Relaxed structures: BaRu2As2

Films of BaRu2As2 with (101) faces were cut to different thicknesses. Each has the bulk's composition, and bare surfaces. Indices refer to the conventional cell of the ordered crystal (I4/mmm). The in-plane lattice was held at the bulk's, and all atoms relaxed.

BaRu2As2 (I4/mmm), relaxed in rev-vdW-DF2 (CP2K):
{"group": "I4/mmm", "cell": {"a": 4.214, "c": 12.252}, "sites": [["As", "4e", 0, 0, 0.3525], ["Ba", "2a", 0, 0, 0], ["Ru", "4d", 0, 0.5, 0.25]]}

The (101) surface of BaRu2As2 (I4/mmm), 3.9 Å film, relaxed in rev-vdW-DF2 (CP2K):
5
Lattice="4.2138 0 0 -2.1069 6.4788 0 0 0 15.7611" pbc="T T F"
As 2.107 1.264 6.337
Ru 0 2.236 7.052
Ba 2.107 5.108 7.881
Ru 2.107 1.501 8.709
As 0 2.474 9.424

The (101) surface of BaRu2As2 (I4/mmm), 7.8 Å film, relaxed in rev-vdW-DF2 (CP2K):
10
Lattice="4.2138 0 0 -2.1069 6.4788 0 0 0 19.6813" pbc="T T F"
As 2.107 1.376 6.462
Ru 0 2.364 7.093
Ba 2.107 5.243 7.581
Ru 2.107 1.622 8.901
As 0 2.81 9.463
As 0 6.036 10.218
Ru 0 0.745 10.78
Ba 2.107 3.603 12.101
Ru 2.107 0.003 12.588
As 0 0.991 13.219

The (101) surface of BaRu2As2 (I4/mmm), 11.8 Å film, relaxed in rev-vdW-DF2 (CP2K):
15
Lattice="4.2138 0 0 -2.1069 6.4788 0 0 0 23.6014" pbc="T T F"
As 2.107 1.225 6.398
Ru 0 2.24 6.982
Ba 2.107 5.227 7.633
Ru 2.107 1.562 8.834
As 0 2.775 9.317
As 0 6.139 10.378
Ru 0 0.839 10.811
Ba 2.107 3.738 11.801
Ru 2.107 0.158 12.79
As 0 1.336 13.223
As 0 4.7 14.285
Ru 2.107 5.913 14.768
Ba 2.107 2.248 15.969
Ru 0 5.235 16.619
As 2.107 6.25 17.203
